Relaxed structures: ZrTiSe2H2Br2

Biaxial strain was applied to ZrTiSe2H2Br2 in the (0001) plane. Positive strain is tensile. The atoms and the rest of the lattice relaxed, so that the only stress is the imposed one.

ZrTiSe2H2Br2 (R3m), relaxed in HSE06+D3 (VASP):
{"group": "R3m", "cell": {"a": 3.477, "c": 41.197}, "sites": [["Br", "3a", 0, 0, 0.1224], ["Br", "3a", 0, 0, 0.6195], ["H", "3a", 0, 0, 0.3313], ["H", "3a", 0, 0, 0.8321], ["Se", "3a", 0, 0, 0.2053], ["Se", "3a", 0, 0, 0.7089], ["Ti", "3a", 0, 0, 0.4993], ["Zr", "3a", 0, 0, 0.9998]]}

ZrTiSe2H2Br2 (R3m), relaxed in rev-vdW-DF2 (VASP):
{"group": "R3m", "cell": {"a": 3.499, "c": 40.518}, "sites": [["Br", "3a", 0, 0, 0.3817], ["Br", "3a", 0, 0, 0.8789], ["H", "3a", 0, 0, 0.1678], ["H", "3a", 0, 0, 0.6687], ["Se", "3a", 0, 0, 0.2898], ["Se", "3a", 0, 0, 0.7933], ["Ti", "3a", 0, 0, 0.501], ["Zr", "3a", 0, 0, 0.0003]]}

ZrTiSe2H2Br2 (R3m), relaxed in r2SCAN+D3(BJ) (VASP):
{"group": "R3m", "cell": {"a": 3.498, "c": 40.545}, "sites": [["Br", "3a", 0, 0, 0.3814], ["Br", "3a", 0, 0, 0.8786], ["H", "3a", 0, 0, 0.1679], ["H", "3a", 0, 0, 0.6687], ["Se", "3a", 0, 0, 0.2902], ["Se", "3a", 0, 0, 0.7937], ["Ti", "3a", 0, 0, 0.5007], ["Zr", "3a", 0, 0, 0.0001]]}

ZrTiSe2H2Br2 (R3m), -0.75% biaxial strain in the (0001) plane, relaxed in HSE06+D3 (VASP):
{"group": "R3m", "cell": {"a": 3.451, "c": 41.301}, "sites": [["Br", "3a", 0, 0, 0.3805], ["Br", "3a", 0, 0, 0.8776], ["H", "3a", 0, 0, 0.1679], ["H", "3a", 0, 0, 0.6687], ["Se", "3a", 0, 0, 0.2911], ["Se", "3a", 0, 0, 0.7946], ["Ti", "3a", 0, 0, 0.5008], ["Zr", "3a", 0, 0, 0.0002]]}

ZrTiSe2H2Br2 (R3m), -0.75% biaxial strain in the (0001) plane, relaxed in rev-vdW-DF2 (VASP):
{"group": "R3m", "cell": {"a": 3.473, "c": 40.649}, "sites": [["Br", "3a", 0, 0, 0.1211], ["Br", "3a", 0, 0, 0.6183], ["H", "3a", 0, 0, 0.3313], ["H", "3a", 0, 0, 0.8322], ["Se", "3a", 0, 0, 0.2067], ["Se", "3a", 0, 0, 0.7102], ["Ti", "3a", 0, 0, 0.499], ["Zr", "3a", 0, 0, 0.9997]]}

ZrTiSe2H2Br2 (R3m), -0.75% biaxial strain in the (0001) plane, relaxed in r2SCAN+D3(BJ) (VASP):
{"group": "R3m", "cell": {"a": 3.471, "c": 40.657}, "sites": [["Br", "3a", 0, 0, 0.1214], ["Br", "3a", 0, 0, 0.6185], ["H", "3a", 0, 0, 0.3313], ["H", "3a", 0, 0, 0.8321], ["Se", "3a", 0, 0, 0.2064], ["Se", "3a", 0, 0, 0.7098], ["Ti", "3a", 0, 0, 0.4992], ["Zr", "3a", 0, 0, 0.9998]]}

ZrTiSe2H2Br2 (R3m), -1.5% biaxial strain in the (0001) plane, relaxed in HSE06+D3 (VASP):
{"group": "R3m", "cell": {"a": 3.425, "c": 41.4}, "sites": [["Br", "3a", 0, 0, 0.1223], ["Br", "3a", 0, 0, 0.6194], ["H", "3a", 0, 0, 0.3313], ["H", "3a", 0, 0, 0.8321], ["Se", "3a", 0, 0, 0.2055], ["Se", "3a", 0, 0, 0.709], ["Ti", "3a", 0, 0, 0.4992], ["Zr", "3a", 0, 0, 0.9998]]}

ZrTiSe2H2Br2 (R3m), -1.5% biaxial strain in the (0001) plane, relaxed in rev-vdW-DF2 (VASP):
{"group": "R3m", "cell": {"a": 3.446, "c": 40.782}, "sites": [["Br", "3a", 0, 0, 0.1211], ["Br", "3a", 0, 0, 0.6183], ["H", "3a", 0, 0, 0.3313], ["H", "3a", 0, 0, 0.8322], ["Se", "3a", 0, 0, 0.2068], ["Se", "3a", 0, 0, 0.7103], ["Ti", "3a", 0, 0, 0.499], ["Zr", "3a", 0, 0, 0.9997]]}

ZrTiSe2H2Br2 (R3m), -1.5% biaxial strain in the (0001) plane, relaxed in r2SCAN+D3(BJ) (VASP):
{"group": "R3m", "cell": {"a": 3.445, "c": 40.77}, "sites": [["Br", "3a", 0, 0, 0.1214], ["Br", "3a", 0, 0, 0.6185], ["H", "3a", 0, 0, 0.3313], ["H", "3a", 0, 0, 0.8321], ["Se", "3a", 0, 0, 0.2064], ["Se", "3a", 0, 0, 0.7099], ["Ti", "3a", 0, 0, 0.4992], ["Zr", "3a", 0, 0, 0.9998]]}

ZrTiSe2H2Br2 (R3m), -2.25% biaxial strain in the (0001) plane, relaxed in HSE06+D3 (VASP):
{"group": "R3m", "cell": {"a": 3.399, "c": 41.504}, "sites": [["Br", "3a", 0, 0, 0.1223], ["Br", "3a", 0, 0, 0.6194], ["H", "3a", 0, 0, 0.3313], ["H", "3a", 0, 0, 0.832], ["Se", "3a", 0, 0, 0.2055], ["Se", "3a", 0, 0, 0.7091], ["Ti", "3a", 0, 0, 0.4992], ["Zr", "3a", 0, 0, 0.9998]]}

ZrTiSe2H2Br2 (R3m), -2.25% biaxial strain in the (0001) plane, relaxed in rev-vdW-DF2 (VASP):
{"group": "R3m", "cell": {"a": 3.42, "c": 40.914}, "sites": [["Br", "3a", 0, 0, 0.1211], ["Br", "3a", 0, 0, 0.6182], ["H", "3a", 0, 0, 0.3313], ["H", "3a", 0, 0, 0.8321], ["Se", "3a", 0, 0, 0.2068], ["Se", "3a", 0, 0, 0.7103], ["Ti", "3a", 0, 0, 0.499], ["Zr", "3a", 0, 0, 0.9997]]}

ZrTiSe2H2Br2 (R3m), -2.25% biaxial strain in the (0001) plane, relaxed in r2SCAN+D3(BJ) (VASP):
{"group": "R3m", "cell": {"a": 3.419, "c": 40.882}, "sites": [["Br", "3a", 0, 0, 0.1213], ["Br", "3a", 0, 0, 0.6185], ["H", "3a", 0, 0, 0.3313], ["H", "3a", 0, 0, 0.832], ["Se", "3a", 0, 0, 0.2065], ["Se", "3a", 0, 0, 0.71], ["Ti", "3a", 0, 0, 0.4992], ["Zr", "3a", 0, 0, 0.9998]]}

ZrTiSe2H2Br2 (R3m), -2.25% biaxial strain in the (0001) plane, other dimensions held, relaxed in HSE06+D3 (VASP):
{"group": "R3m", "cell": {"a": 3.399, "c": 41.199}, "sites": [["Br", "3a", 0, 0, 0.122], ["Br", "3a", 0, 0, 0.6191], ["H", "3a", 0, 0, 0.3313], ["H", "3a", 0, 0, 0.832], ["Se", "3a", 0, 0, 0.2058], ["Se", "3a", 0, 0, 0.7094], ["Ti", "3a", 0, 0, 0.4992], ["Zr", "3a", 0, 0, 0.9998]]}

ZrTiSe2H2Br2 (R3m), -2.25% biaxial strain in the (0001) plane, other dimensions held, relaxed in rev-vdW-DF2 (VASP):
{"group": "R3m", "cell": {"a": 3.42, "c": 40.517}, "sites": [["Br", "3a", 0, 0, 0.1208], ["Br", "3a", 0, 0, 0.6178], ["H", "3a", 0, 0, 0.3313], ["H", "3a", 0, 0, 0.8322], ["Se", "3a", 0, 0, 0.2072], ["Se", "3a", 0, 0, 0.7107], ["Ti", "3a", 0, 0, 0.499], ["Zr", "3a", 0, 0, 0.9996]]}

ZrTiSe2H2Br2 (R3m), -2.25% biaxial strain in the (0001) plane, other dimensions held, relaxed in r2SCAN+D3(BJ) (VASP):
{"group": "R3m", "cell": {"a": 3.419, "c": 40.54}, "sites": [["Br", "3a", 0, 0, 0.121], ["Br", "3a", 0, 0, 0.6181], ["H", "3a", 0, 0, 0.3313], ["H", "3a", 0, 0, 0.832], ["Se", "3a", 0, 0, 0.2068], ["Se", "3a", 0, 0, 0.7103], ["Ti", "3a", 0, 0, 0.4992], ["Zr", "3a", 0, 0, 0.9998]]}
